Relaxed structures: PtPd5Cu6

In PtPd5Cu6, one Cu atom in 18 (next to 6 Pd and 2 Pt) was replaced by Ni, Ag or Au. All runs used one cell of 36 atoms, in which the atoms and the lattice relaxed.

PtPd5Cu6 (C2/m), relaxed in r2SCAN:
{"group": "C2/m", "cell": {"a": 4.218, "b": 12.664, "c": 5.956, "beta": 90.01}, "sites": [["Cu", "4i", 0.0001, 0.5, 0.7498], ["Cu", "8j", 0, 0.1663, 0.2503], ["Pd", "2a", 0, 0, 0], ["Pd", "4g", 0, 0.3324, 0], ["Pd", "4h", 0, 0.3329, 0.5], ["Pt", "2c", 0, 0, 0.5]]}

PtPd5Cu6 (started in C2/m), relaxed in PBEsol:
{"group": "Cmmm", "cell": {"a": 4.197, "b": 12.593, "c": 5.912}, "sites": [["Cu", "4l", 0, 0.5, 0.2495], ["Cu", "8n", 0, 0.1665, 0.2502], ["Pd", "2a", 0, 0, 0], ["Pd", "4i", 0, 0.3324, 0], ["Pd", "4j", 0, 0.3332, 0.5], ["Pt", "2d", 0, 0, 0.5]]}

Ag substituting for Cu (next to 6 Pd and 2 Pt) in PtPd5Cu6 (C2/m), 1 in 18, relaxed in r2SCAN:
36
Lattice="-4.2442 0 5.9616 2.1238 -6.3674 5.9628 2.1238 6.3674 5.9628" pbc="T T T"
Pt -0.096 0 3.034
Cu 0.001 -2.137 4.469
Cu -2.158 0 4.541
Cu 0.001 2.137 4.469
Pd 0.099 0 5.913
Pd -0.002 -4.234 5.974
Pd -0.002 4.234 5.974
Ag -2.12 0 7.435
Cu 2.173 0 7.444
Cu 2.128 -4.253 7.465
Cu -0.002 -2.114 7.451
Cu -0.002 2.114 7.451
Cu 2.128 4.253 7.465
Pd 2.128 -2.124 8.935
Pt 0.099 0 8.949
Pd 2.128 2.124 8.935
Pd -0.003 -4.245 8.951
Pd -2.121 -2.211 8.972
Pd -2.121 2.211 8.972
Pd -0.003 4.245 8.951
Cu 0.01 -2.096 10.406
Cu -2.088 0 10.353
Cu 2.129 0 10.439
Cu 0.01 2.096 10.406
Cu -2.13 -4.271 10.458
Cu -2.13 4.271 10.458
Pd 0.001 -4.142 11.893
Pd -2.118 -2.129 11.917
Pd -0.002 0 11.895
Pd 4.154 0 11.928
Pd -2.118 2.129 11.917
Pd 0.001 4.142 11.893
Cu 0.002 -2.076 13.418
Cu 2.077 0 13.426
Cu 0.002 2.076 13.418
Pt 0.005 0 14.935

Ag substituting for Cu (next to 6 Pd and 2 Pt) in PtPd5Cu6 (C2/m), 1 in 18, relaxed in PBEsol:
36
Lattice="-4.2216 0 5.9153 2.1129 -6.3309 5.9168 2.1129 6.3309 5.9168" pbc="T T T"
Pt -0.093 0 3.006
Cu 0.001 -2.125 4.435
Cu 0.001 2.125 4.435
Cu -2.143 0 4.512
Pd -0.002 -4.211 5.926
Pd 0.095 0 5.871
Pd -0.002 4.211 5.926
Cu 2.116 -4.225 7.406
Cu -0.001 -2.105 7.393
Ag -2.11 0 7.379
Cu 2.162 0 7.385
Cu -0.001 2.105 7.393
Cu 2.116 4.225 7.406
Pd -0.003 -4.227 8.883
Pd -2.109 -2.195 8.9
Pd 2.119 -2.108 8.867
Pt 0.095 0 8.877
Pd 2.119 2.108 8.867
Pd -2.109 2.195 8.9
Pd -0.003 4.227 8.883
Cu 0.01 -2.088 10.326
Cu -2.08 0 10.275
Cu 0.01 2.088 10.326
Cu -2.118 -4.243 10.379
Cu 2.117 0 10.362
Cu -2.118 4.243 10.379
Pd 0.003 -4.122 11.805
Pd -2.105 -2.114 11.823
Pd -0.003 0 11.8
Pd 4.136 0 11.837
Pd -2.105 2.114 11.823
Pd 0.003 4.122 11.805
Cu 0.003 -2.065 13.313
Cu 2.065 0 13.316
Cu 0.003 2.065 13.313
Pt 0.007 0 14.823

Au substituting for Cu (next to 6 Pd and 2 Pt) in PtPd5Cu6 (C2/m), 1 in 18, relaxed in r2SCAN:
36
Lattice="-4.2503 0 5.9501 2.1268 -6.3805 5.9512 2.1268 6.3805 5.9512" pbc="T T T"
Pt -0.103 0 3.025
Cu 0.001 -2.143 4.461
Cu -2.153 0 4.546
Cu 0.001 2.143 4.461
Pd 0.107 0 5.907
Pd -0.004 -4.246 5.96
Pd -0.004 4.246 5.96
Cu 2.126 -4.257 7.449
Cu 0.002 -2.126 7.436
Au -2.126 0 7.423
Cu 2.191 0 7.434
Cu 0.002 2.126 7.436
Cu 2.126 4.257 7.449
Pd -0.003 -4.26 8.937
Pd 2.133 -2.128 8.919
Pt 0.102 0 8.926
Pd 2.133 2.128 8.919
Pd -0.003 4.26 8.937
Pd -2.124 -2.226 8.952
Pd -2.124 2.226 8.952
Cu -2.096 0 10.326
Cu -2.134 -4.274 10.44
Cu 0.011 -2.104 10.383
Cu 2.129 0 10.414
Cu 0.011 2.104 10.383
Cu -2.134 4.274 10.44
Pd 0.001 -4.142 11.875
Pd -2.119 -2.129 11.891
Pd -0.004 0 11.859
Pd 4.152 0 11.902
Pd -2.119 2.129 11.891
Pd 0.001 4.142 11.875
Cu 0.003 -2.066 13.392
Cu 2.067 0 13.397
Cu 0.003 2.066 13.392
Pt 0.01 0 14.92

Au substituting for Cu (next to 6 Pd and 2 Pt) in PtPd5Cu6 (C2/m), 1 in 18, relaxed in PBEsol:
36
Lattice="-4.2266 0 5.9078 2.1156 -6.3416 5.9094 2.1156 6.3416 5.9094" pbc="T T T"
Pt -0.099 0 2.999
Cu 0.001 -2.131 4.429
Cu 0.001 2.131 4.429
Cu -2.14 0 4.516
Pd -0.004 -4.22 5.917
Pd 0.1 0 5.867
Pd -0.004 4.22 5.917
Cu 2.115 -4.227 7.396
Cu 0.004 -2.115 7.384
Au -2.113 0 7.373
Cu 2.177 0 7.377
Cu 0.004 2.115 7.384
Cu 2.115 4.227 7.396
Pd -0.004 -4.239 8.875
Pd -2.112 -2.208 8.887
Pd 2.123 -2.11 8.857
Pt 0.1 0 8.863
Pd 2.123 2.11 8.857
Pd -2.112 2.208 8.887
Pd -0.004 4.239 8.875
Cu 0.012 -2.096 10.311
Cu -2.086 0 10.257
Cu 2.119 0 10.347
Cu 0.012 2.096 10.311
Cu -2.121 -4.246 10.367
Cu -2.121 4.246 10.367
Pd 0.003 -4.122 11.794
Pd -2.106 -2.114 11.806
Pd -0.004 0 11.774
Pd 4.135 0 11.822
Pd -2.106 2.114 11.806
Pd 0.003 4.122 11.794
Cu 0.003 -2.057 13.296
Cu 2.057 0 13.297
Cu 0.003 2.057 13.296
Pt 0.011 0 14.814
